Orthorhombic TaCoIrSi2 from first principles

TaCoIrSi2 was derived from HfCoNiSi2 (Cmme; itself made from HfNi2Si2 by substitution) by replacing Ni by Ir, then replacing Hf by Ta.

Method
The geometry is from PBEsol (VASP, 450 eV cutoff) under symmetry constraints. Values from the machine-learned potential SevenNet-l3i5 follow a separate relaxation.

Computing times, on virtual CPUs of a shared Intel Xeon server
Method | k-points | One run
PBEsol (VASP) | 6×6×6 | 2.4 min on 1 CPU
r2SCAN (VASP) | 6×6×6 | 7.2 min on 2 CPUs
SevenNet-l3i5 | n/a | under 1 s on 1 CPU
One run is the wall time to compute the 10-atom cell from scratch, at fixed geometry with those k-points, plus any analysis of its bands, orbitals and charges, which differs between methods.

The properties listed below are for a state with no moment on Co. The density of states is a broadened average over interpolated bands, and can be 20% or more from the value at the Fermi level itself.

Structure
The crystal is orthorhombic (Cmme). Its primitive cell in extended XYZ format, in Å:
10
Lattice="2.6727 -4.8534 0 2.6727 4.8534 0 0 0 5.2521" pbc="T T T"
Si 2.673 3.557 3.82
Si 2.673 1.297 3.82
Si 2.673 -1.297 1.432
Si 2.673 -3.557 1.432
Co 1.336 0 2.626
Co 4.009 0 2.626
Ir 4.009 0 0
Ir 1.336 0 0
Ta 2.673 -2.427 3.984
Ta 2.673 2.427 1.268

Stability
At 0 K, SevenNet-l3i5 finds it unstable, with imaginary vibration at the zone centre (down to 32i cm⁻¹).

Properties
Property | PBEsol | SevenNet-l3i5
Formation energy (eV/atom) | −0.513 | −0.522
Volume per atom (Å³) | 13.63 | 13.85
Density of states at E_F (states/eV per atom) | 0.49 | n/a

It has no band gap in PBEsol, and the states at the Fermi level are mainly Co d and Ta d.